BaSr2ZrTi2O9 (P-3m1)

BaSr2ZrTi2O9 was derived from Ba3ZrTi2O9 (P3m1; itself made from BaTiO3 by substitution) by replacing 66.7% of the Ba by Sr in an ordered pattern.

How was it computed?
We optimised the atoms and lattice with plane-wave PBEsol in VASP, keeping the symmetry. We then ran mBJ (VASP) on the result. For comparison we relaxed it with the machine-learned potential MACE-MPA-0+D3(BJ).

Computing times, on virtual CPUs of a shared server
Method | k-points | One run
PBEsol (VASP) | 6×6×4 | 2.3 min on 2 CPUs
mBJ (VASP) | 6×6×4 | 16 min on 4 CPUs
MACE-MPA-0+D3(BJ) | n/a | under 1 s on 1 CPU
One run is the wall time to compute the 15-atom cell from scratch, at fixed geometry with those k-points, plus any analysis of its bands, orbitals and charges, which differs between methods.

Where are the atoms?
The crystal is trigonal (P-3m1). Its primitive cell in extended XYZ format, in Å:
15
Lattice="5.6522 0 0 -2.8261 4.8949 0 0 0 6.9219" pbc="T T T"
O 4.185 0.847 4.607
O 2.826 3.201 4.607
O 1.467 0.847 4.607
O 1.413 2.447 6.882
O 2.826 0 6.882
O -1.413 2.447 6.882
O -1.359 4.048 2.235
O 0 1.694 2.235
O 1.359 4.048 2.235
Ti 2.826 1.632 5.757
Ti 0 3.263 1.085
Zr 0 0 3.421
Ba 0 0 6.882
Sr 2.826 1.632 2.231
Sr 0 3.263 4.611

Zr has 6 O at 2.07 Å; Ti has 6 O at 1.95 to 1.98 Å.

What does the calculation predict?
Property | Method and value
Band gap (eV) | PBEsol gives 2.15, mBJ gives 3.16
Formation energy (eV/atom) | PBEsol gives −3.305, MACE-MPA-0+D3(BJ) gives −3.381
Volume per atom (Å³) | PBEsol gives 12.77, MACE-MPA-0+D3(BJ) gives 13.07
Bulk modulus (GPa) | MACE-MPA-0+D3(BJ) gives 169
Harmonic-mean electron mass (m_e) | PBEsol gives 0.582
Long-wavelength refractive index | PBEsol gives 2.40

In PBEsol the gap is indirect; the valence edge is mainly O p; the conduction edge is mainly Ti d.

What is known of its stability?
At 0 K, PBEsol finds it unstable, with imaginary vibration at the zone centre (down to 35i cm⁻¹).